Relaxed structures: AgPb2ClBr4

Films of AgPb2ClBr4 with (100) faces were cut to different thicknesses. Each has the bulk's composition, and bare surfaces. Indices refer to the conventional cell of the ordered crystal (C2/m). The in-plane lattice was held at the bulk's, and all atoms relaxed.

The (100) surface of AgPb2ClBr4 (C2/m), 5.9 Å film, relaxed in PBEsol (our DFT code):
8
Lattice="4.1727 0 0 0 8.6937 0 0 0 17.1111" pbc="T T F"
Br 0 7.227 6.354
Pb 2.086 0.365 7.217
Br 2.086 4.097 7.172
Cl 0 1.806 8.556
Ag 2.086 6.153 8.556
Pb 2.086 3.246 9.894
Br 2.086 8.208 9.939
Br 0 5.078 10.757

The (100) surface of AgPb2ClBr4 (C2/m), 5.9 Å film, relaxed in r2SCAN (VASP):
8
Lattice="4.2223 0 0 0 8.9059 0 0 0 17.1111" pbc="T T F"
Br 0 7.448 6.34
Pb 2.111 0.385 7.206
Br 2.111 4.201 7.193
Cl 0 1.85 8.556
Ag 2.111 6.303 8.556
Pb 2.111 3.315 9.905
Br 2.111 8.405 9.918
Br 0 5.158 10.771

The (100) surface of AgPb2ClBr4 (C2/m), 11.9 Å film, relaxed in PBEsol (our DFT code):
16
Lattice="4.1727 0 0 0 8.6937 0 0 0 23.0536" pbc="T T F"
Br 2.086 2.771 5.649
Ag 2.086 5.177 6.465
Br 0 6.831 6.499
Pb 2.086 0.484 7.326
Cl 0 1.742 8.664
Br 0 4.899 9.946
Br 2.086 8.074 10.324
Pb 2.086 2.889 10.996
Pb 0 6.875 12.058
Br 0 1.69 12.73
Br 2.086 4.865 13.108
Cl 2.086 8.022 14.389
Pb 0 0.586 15.728
Br 2.086 2.933 16.555
Ag 0 4.587 16.589
Br 0 6.993 17.405

The (100) surface of AgPb2ClBr4 (C2/m), 11.9 Å film, relaxed in r2SCAN (VASP):
16
Lattice="4.2223 0 0 0 8.9059 0 0 0 23.0536" pbc="T T F"
Br 2.111 2.958 5.703
Br 0 7.1 6.515
Ag 2.111 5.381 6.629
Pb 2.111 0.593 7.274
Cl 0 1.766 8.684
Br 0 5.015 9.91
Br 2.111 8.228 10.311
Pb 2.111 2.985 11.047
Pb 0 7.018 12.007
Br 0 1.774 12.742
Br 2.111 4.988 13.143
Cl 2.111 8.236 14.37
Pb 0 0.503 15.779
Ag 0 4.622 16.424
Br 2.111 2.903 16.538
Br 0 7.044 17.35

The (100) surface of AgPb2ClBr4 (C2/m), 17.8 Å film, relaxed in PBEsol (our DFT code):
24
Lattice="4.1727 0 0 0 8.6937 0 0 0 28.9962" pbc="T T F"
Br 2.086 2.659 5.642
Ag 2.086 5.069 6.465
Br 0 6.736 6.479
Pb 2.086 0.385 7.338
Cl 0 1.706 8.618
Br 0 4.994 9.992
Br 2.086 8.09 10.417
Pb 2.086 2.999 10.764
Pb 0 7.216 12.335
Br 0 1.701 12.568
Br 2.086 4.854 13.025
Ag 0 3.612 14.498
Cl 2.086 7.958 14.498
Br 2.086 2.369 15.971
Br 0 5.522 16.428
Pb 0 0.007 16.661
Pb 2.086 4.224 18.233
Br 2.086 7.826 18.58
Br 0 2.229 19.004
Cl 0 5.517 20.378
Pb 2.086 6.838 21.658
Br 0 0.487 22.517
Ag 2.086 2.154 22.532
Br 2.086 4.564 23.354
